Relaxed structures: Fe3CoNi8

Biaxial strain was applied to Fe3CoNi8 in the (001) plane. Positive strain is tensile. The atoms and the rest of the lattice relaxed, so that the only stress is the imposed one.

Fe3CoNi8 (Pmmm), -1.2% biaxial strain in the (001) plane, spin-polarized, relaxed in PBEsol (VASP):
{"group": "Pmmm", "cell": {"a": 3.432, "b": 3.471, "c": 10.558}, "sites": [["Co", "1d", 0.5, 0, 0.5], ["Fe", "1a", 0, 0, 0], ["Fe", "2q", 0, 0, 0.3351], ["Ni", "1f", 0.5, 0.5, 0], ["Ni", "1g", 0, 0.5, 0.5], ["Ni", "2r", 0, 0.5, 0.167], ["Ni", "2s", 0.5, 0, 0.1667], ["Ni", "2t", 0.5, 0.5, 0.3338]]}

Fe3CoNi8 (Pmmm), -2.4% biaxial strain in the (001) plane, spin-polarized, relaxed in PBEsol (VASP):
{"group": "Pmmm", "cell": {"a": 3.39, "b": 3.429, "c": 10.697}, "sites": [["Co", "1d", 0.5, 0, 0.5], ["Fe", "1a", 0, 0, 0], ["Fe", "2q", 0, 0, 0.335], ["Ni", "1f", 0.5, 0.5, 0], ["Ni", "1g", 0, 0.5, 0.5], ["Ni", "2r", 0, 0.5, 0.167], ["Ni", "2s", 0.5, 0, 0.1667], ["Ni", "2t", 0.5, 0.5, 0.3337]]}

Fe3CoNi8 (Pmmm), -3.6% biaxial strain in the (001) plane, spin-polarized, relaxed in PBEsol (VASP):
{"group": "Pmmm", "cell": {"a": 3.349, "b": 3.387, "c": 10.836}, "sites": [["Co", "1d", 0.5, 0, 0.5], ["Fe", "1a", 0, 0, 0], ["Fe", "2q", 0, 0, 0.3348], ["Ni", "1f", 0.5, 0.5, 0], ["Ni", "1g", 0, 0.5, 0.5], ["Ni", "2r", 0, 0.5, 0.167], ["Ni", "2s", 0.5, 0, 0.1667], ["Ni", "2t", 0.5, 0.5, 0.3335]]}

Fe3CoNi8 (Pmmm), -3.6% biaxial strain in the (001) plane, other dimensions held, spin-polarized, relaxed in PBEsol (VASP):
{"group": "Pmmm", "cell": {"a": 3.349, "b": 3.387, "c": 10.415}, "sites": [["Co", "1d", 0.5, 0, 0.5], ["Fe", "1a", 0, 0, 0], ["Fe", "2q", 0, 0, 0.3348], ["Ni", "1f", 0.5, 0.5, 0], ["Ni", "1g", 0, 0.5, 0.5], ["Ni", "2r", 0, 0.5, 0.167], ["Ni", "2s", 0.5, 0, 0.1667], ["Ni", "2t", 0.5, 0.5, 0.3337]]}
